Magnetic moments of Ta3Fe3C (Fd-3m)

The starting structure is that of Nb3Cr3C (Fd-3m), with Cr replaced by Fe, and Nb replaced by Ta.

Method
VASP relaxed the atoms and the lattice in PBE, with PBE PAW potentials (C, Fe_pv, Ta_pv), a 520 eV cutoff, Gaussian smearing of 0.1 eV and 4×4×4 k-points along the computed cell's own vectors. The spins are collinear and spin–orbit coupling is left out, so no moment has an orbital part. An atom's moment is the part within a sphere round it, so the atoms' moments needn't add up to the cell's. In a test, such moments on V to Ni lay typically 0.2 to 0.4 μB from measured ordered moments. In a test, a search of spin orders like the one below ended with antiparallel spins for three in four known antiferromagnets, and with parallel ones for seven in eight ferromagnets.

Computing times, on virtual CPUs of a shared server
Method | k-points | Work | Runs | Total CPU time
PBE (VASP) | 4×4×4 | 1 cell of 28 atoms, relaxed | 5 | 16 h
A total includes any relaxation, mostly from another method's geometry, and further runs for band edges, spin states, other properties or references, whose cells and meshes can differ.

The PBE formation energy is against the pure elements, each relaxed by the same method, and has no fitted corrections. In a test on known compounds, such values lay typically 0.05 eV per atom from measured enthalpies, and over 0.18 in one case of ten. It doesn't show whether the crystal is stable against other compounds.

Structure
The crystal is cubic, Fd-3m (No. 227, origin choice 1), with a = 11.386 Å. These and the sites are of the conventional cell, and the computed one has 28 atoms.

Element | Site | Position | Spin moment in PBE (μB)
C | 16d | 0.1250, 0.1250, 0.6250 | 0.00
Fe | 16c | 0.1250, 0.1250, 0.1250 | 2.03
Fe | 32e | 0.1703, 0.1703, 0.3297 | 1.52
Ta | 48f | 0, 0, 0.3043 | −0.17

Results
Net spin moment of the 28-atom cell: PBE gives 17.05 μB
Formation energy: PBE gives −0.340 eV/atom
Volume: PBE gives 13.18 Å³ per atom

In PBE the state given has parallel spins, and no gap or one of under 0.1 eV. Its spins started with sizes of 3 μB on Fe. The crystal was first relaxed from a start with parallel spins, and two other patterns of signs were then tried at that geometry. The first state is the one given. The nearest other had no atom with a moment of 0.1 μB or more, with a net moment of 0.00 μB for this cell, and lay 67 meV per atom of Fe above it. An order that wasn't tried may lie lower. The relaxation kept the symmetry of the atoms and their starting spins. Any distortions of under 0.02 Å were then averaged out.